Relaxed structures: HfTiSi

Films of HfTiSi with (001) faces were cut to different thicknesses. Each has the bulk's composition, and bare surfaces. Indices refer to the conventional cell of the ordered crystal (Cmcm). The in-plane lattice was held at the bulk's, and all atoms relaxed.

HfTiSi (Cmcm), relaxed in PBEsol (VASP):
{"group": "Cmcm", "cell": {"a": 3.851, "b": 12.167, "c": 4.282}, "sites": [["Hf", "4c", 0, 0.0946, 0.75], ["Si", "4c", 0, 0.2492, 0.25], ["Ti", "4c", 0, 0.3963, 0.75]]}

The (001) surface of HfTiSi (Cmcm), 4.3 Å film, relaxed in PBEsol (VASP):
6
Lattice="6.3809 -0.002 0 -1.1611 3.6721 0 0 0 15.1441" pbc="T T F"
Hf 4.011 3.288 6.388
Si 2.786 0.881 6.547
Ti 0.504 2.179 6.728
Ti 4.715 1.491 8.417
Si 2.433 2.789 8.597
Hf 1.209 0.382 8.756

The (001) surface of HfTiSi (Cmcm), 6.4 Å film, relaxed in PBEsol (VASP):
9
Lattice="6.3809 -0.002 0 -1.1611 3.6721 0 0 0 17.2881" pbc="T T F"
Ti 0.649 2.225 6.511
Hf 4.138 3.328 6.55
Si 2.885 0.912 6.569
Hf 1.062 0.336 8.644
Ti 4.577 1.447 8.644
Si 2.309 2.75 8.644
Si 2.885 0.912 10.719
Hf 4.138 3.328 10.739
Ti 0.649 2.225 10.777

The (001) surface of HfTiSi (Cmcm), 8.6 Å film, relaxed in PBEsol (VASP):
12
Lattice="6.3809 -0.002 0 -1.1611 3.6721 0 0 0 19.4322" pbc="T T F"
Si 2.925 0.925 6.555
Ti 0.686 2.237 6.558
Hf 4.183 3.342 6.584
Hf 1.104 0.349 8.629
Ti 4.619 1.46 8.64
Si 2.341 2.76 8.62
Si 2.878 0.91 10.813
Ti 0.601 2.21 10.792
Hf 4.116 3.321 10.803
Hf 1.037 0.328 12.848
Ti 4.534 1.434 12.874
Si 2.295 2.745 12.877

The (001) surface of HfTiSi (Cmcm), 10.7 Å film, relaxed in PBEsol (VASP):
15
Lattice="6.3809 -0.002 0 -1.1611 3.6721 0 0 0 21.5763" pbc="T T F"
Ti 0.677 2.234 6.541
Si 2.901 0.917 6.552
Hf 4.158 3.334 6.577
Hf 1.064 0.337 8.636
Si 2.315 2.752 8.601
Ti 4.595 1.453 8.651
Si 2.861 0.905 10.788
Ti 0.618 2.215 10.788
Hf 4.055 3.302 10.788
Hf 1.064 0.337 12.94
Ti 4.595 1.453 12.925
Si 2.315 2.752 12.975
Si 2.901 0.917 15.024
Ti 0.677 2.234 15.035
Hf 4.158 3.334 14.999
